Relaxed structures: MgPb4S4Se

In MgPb4S4Se, one Se atom in 5 was replaced by P or As. All runs used one cell of 50 atoms, in which the atoms and the lattice relaxed.

MgPb4S4Se (C2/m), relaxed in r2SCAN:
{"group": "C2/m", "cell": {"a": 13.798, "b": 4.141, "c": 10.333, "beta": 119.87}, "sites": [["Mg", "2c", 0, 0, 0.5], ["Pb", "4i", 0.1008, 0.5, 0.8818], ["Pb", "4i", 0.2041, 0, 0.3117], ["S", "4i", 0.0807, 0.5, 0.4039], ["S", "4i", 0.1842, 0, 0.7583], ["Se", "2a", 0, 0, 0]]}

MgPb4S4Se (C2/m), relaxed in r2SCAN+rVV10:
{"group": "C2/m", "cell": {"a": 13.722, "b": 4.116, "c": 10.261, "beta": 119.9}, "sites": [["Mg", "2c", 0, 0, 0.5], ["Pb", "4i", 0.1031, 0.5, 0.8849], ["Pb", "4i", 0.203, 0, 0.3125], ["S", "4i", 0.0799, 0.5, 0.4035], ["S", "4i", 0.1857, 0, 0.7599], ["Se", "2a", 0, 0, 0]]}

P substituting for Se in MgPb4S4Se (C2/m), 1 in 5, relaxed in r2SCAN:
{"group": "C2/m", "cell": {"a": 13.809, "b": 20.597, "c": 10.278, "beta": 119.94}, "sites": [["Mg", "2c", 0, 0, 0.5], ["Mg", "4h", 0, 0.2002, 0.5], ["Mg", "4h", 0, 0.4012, 0.5], ["P", "2a", 0, 0, 0], ["Pb", "4i", 0.0994, 0.5, 0.8813], ["Pb", "4i", 0.1939, 0, 0.2999], ["Pb", "8j", 0.0968, 0.0961, 0.8916], ["Pb", "8j", 0.1025, 0.3, 0.8826], ["Pb", "8j", 0.2059, 0.2013, 0.3128], ["Pb", "8j", 0.2065, 0.4008, 0.3126], ["S", "4i", 0.0807, 0.5, 0.4052], ["S", "4i", 0.1854, 0, 0.7615], ["S", "8j", 0.0796, 0.3001, 0.4041], ["S", "8j", 0.0799, 0.0986, 0.4034], ["S", "8j", 0.1855, 0.1999, 0.759], ["S", "8j", 0.1859, 0.3996, 0.7611], ["Se", "4g", 0, 0.2004, 0], ["Se", "4g", 0, 0.3997, 0]]}

P substituting for Se in MgPb4S4Se (C2/m), 1 in 5, relaxed in PBEsol:
{"group": "C2/m", "cell": {"a": 13.64, "b": 20.387, "c": 10.134, "beta": 119.9}, "sites": [["Mg", "2c", 0, 0, 0.5], ["Mg", "4h", 0, 0.1999, 0.5], ["Mg", "4h", 0, 0.401, 0.5], ["P", "2a", 0, 0, 0], ["Pb", "4i", 0.1024, 0.5, 0.8857], ["Pb", "4i", 0.1925, 0, 0.3007], ["Pb", "8j", 0.1, 0.0961, 0.8953], ["Pb", "8j", 0.1059, 0.2999, 0.8882], ["Pb", "8j", 0.2036, 0.2013, 0.3133], ["Pb", "8j", 0.2041, 0.4008, 0.3136], ["S", "4i", 0.0814, 0.5, 0.4059], ["S", "4i", 0.1878, 0, 0.7651], ["S", "8j", 0.08, 0.3001, 0.4047], ["S", "8j", 0.0803, 0.0993, 0.4043], ["S", "8j", 0.1884, 0.1997, 0.7644], ["S", "8j", 0.1887, 0.3998, 0.7649], ["Se", "4g", 0, 0.2007, 0], ["Se", "4g", 0, 0.3997, 0]]}

As substituting for Se in MgPb4S4Se (C2/m), 1 in 5, relaxed in r2SCAN:
{"group": "C2/m", "cell": {"a": 13.81, "b": 20.621, "c": 10.303, "beta": 119.94}, "sites": [["As", "2a", 0, 0, 0], ["Mg", "2c", 0, 0, 0.5], ["Mg", "4h", 0, 0.2003, 0.5], ["Mg", "4h", 0, 0.4009, 0.5], ["Pb", "4i", 0.1004, 0.5, 0.8818], ["Pb", "4i", 0.1975, 0, 0.3046], ["Pb", "8j", 0.0976, 0.0976, 0.8882], ["Pb", "8j", 0.1019, 0.3001, 0.882], ["Pb", "8j", 0.2055, 0.2009, 0.3125], ["Pb", "8j", 0.2059, 0.4006, 0.3122], ["S", "4i", 0.0802, 0.5, 0.4039], ["S", "4i", 0.1853, 0, 0.7606], ["S", "8j", 0.0799, 0.3, 0.404], ["S", "8j", 0.08, 0.0989, 0.4043], ["S", "8j", 0.185, 0.3998, 0.7595], ["S", "8j", 0.1857, 0.2004, 0.7584], ["Se", "4g", 0, 0.2007, 0], ["Se", "4g", 0, 0.3999, 0]]}

As substituting for Se in MgPb4S4Se (C2/m), 1 in 5, relaxed in PBEsol:
{"group": "C2/m", "cell": {"a": 13.643, "b": 20.402, "c": 10.163, "beta": 119.9}, "sites": [["As", "2a", 0, 0, 0], ["Mg", "2c", 0, 0, 0.5], ["Mg", "4h", 0, 0.2002, 0.5], ["Mg", "4h", 0, 0.4006, 0.5], ["Pb", "4i", 0.1036, 0.5, 0.8865], ["Pb", "4i", 0.1961, 0, 0.3058], ["Pb", "8j", 0.1011, 0.0977, 0.8919], ["Pb", "8j", 0.1052, 0.3001, 0.8874], ["Pb", "8j", 0.2031, 0.2008, 0.3132], ["Pb", "8j", 0.2035, 0.4005, 0.3132], ["S", "4i", 0.0804, 0.5, 0.4044], ["S", "4i", 0.1879, 0, 0.7642], ["S", "8j", 0.0802, 0.3, 0.4047], ["S", "8j", 0.0804, 0.0995, 0.4053], ["S", "8j", 0.1881, 0.3998, 0.764], ["S", "8j", 0.1889, 0.2002, 0.7639], ["Se", "4g", 0, 0.2008, 0], ["Se", "4g", 0, 0.4, 0]]}

As substituting for Se in MgPb4S4Se (C2/m), 1 in 5, relaxed in r2SCAN+rVV10:
{"group": "C2/m", "cell": {"a": 13.732, "b": 20.503, "c": 10.233, "beta": 120.0}, "sites": [["As", "2a", 0, 0, 0], ["Mg", "2c", 0, 0, 0.5], ["Mg", "4h", 0, 0.2003, 0.5], ["Mg", "4h", 0, 0.4007, 0.5], ["Pb", "4i", 0.1028, 0.5, 0.8849], ["Pb", "4i", 0.1961, 0, 0.3056], ["Pb", "8j", 0.1002, 0.0976, 0.8913], ["Pb", "8j", 0.1045, 0.3001, 0.8854], ["Pb", "8j", 0.2039, 0.2008, 0.3132], ["Pb", "8j", 0.2045, 0.4006, 0.313], ["S", "4i", 0.0794, 0.5, 0.4033], ["S", "4i", 0.1866, 0, 0.7619], ["S", "8j", 0.0791, 0.3001, 0.4033], ["S", "8j", 0.0793, 0.0991, 0.4038], ["S", "8j", 0.1865, 0.3998, 0.7608], ["S", "8j", 0.1871, 0.2004, 0.7598], ["Se", "4g", 0, 0.2008, 0], ["Se", "4g", 0, 0.3999, 0]]}
